Computed properties of Zn3GeS4 (Pmm2)

Zn3GeS4 was modelled from Ni3GeS4 (I-42m) by rearranging the Ni and Ge atoms into a pattern of space group Pmm2, then replacing Ni by Zn.

How was it computed?
r2SCAN: meta-GGA DFT, gave the structure
HSE06: hybrid DFT, relaxed for itself
PBEsol: plane-wave DFT, relaxed for itself

Computing times, on virtual CPUs of a shared Intel Xeon server
Method | k-points | One run
r2SCAN | 11×6×8 | 4.5 min on 1 CPU
PBEsol | 11×6×8 | 3 min on 1 CPU
r2SCAN+rVV10 | 11×6×8 | 2.5 min on 1 CPU
HSE06 | 10×6×8 | 2.3 min on 8 CPUs
HISS | 10×6×8 | 2.4 min on 8 CPUs
One run is the wall time to compute the 8-atom cell from scratch, at fixed geometry with those k-points, plus any analysis of its bands, orbitals and charges, which differs between methods.

A machine-learned potential finds that this structure, once disturbed, distorts and gains at least 15 meV per atom. The formation energy's elemental references include the S8 molecule.

What does the calculation predict?
Band gap (eV): r2SCAN gives 1.21, HSE06 gives 1.75, PBEsol gives 0.87
Formation energy (eV/atom): r2SCAN gives −0.674, HSE06 gives −0.652, PBEsol gives −0.567
Volume per atom (Å³): r2SCAN gives 21.45, HSE06 gives 21.84, PBEsol gives 21.02
Harmonic-mean electron mass (m_e): r2SCAN gives 0.558, HSE06 gives 0.538, PBEsol gives 0.528
Harmonic-mean hole mass (m_e): r2SCAN gives 0.80, HSE06 gives 0.79, PBEsol gives 0.79
Highest TO phonon at Γ (cm⁻¹): PBEsol gives 318

In r2SCAN the gap is indirect; the valence edge is mainly S p and Ge s.

What is known of its stability?
At 0 K, PBEsol finds it unstable against strain.

Where are the atoms?
data_Zn3GeS4
_symmetry_space_group_name_H-M 'Pmm2'
_symmetry_Int_Tables_number 25
_cell_length_a 3.834
_cell_length_b 8.079
_cell_length_c 5.541
_cell_angle_alpha 90
_cell_angle_beta 90
_cell_angle_gamma 90
loop_
_atom_site_label
_atom_site_fract_x
_atom_site_fract_y
_atom_site_fract_z
S1 0 0.2253 0.2475
S2 0.5 0 0.7499
S3 0.5 0.5 0.8196
Zn1 0.5 0.2315 0.0119
Zn2 0 0 0.5056
Ge1 0 0.5 0.5153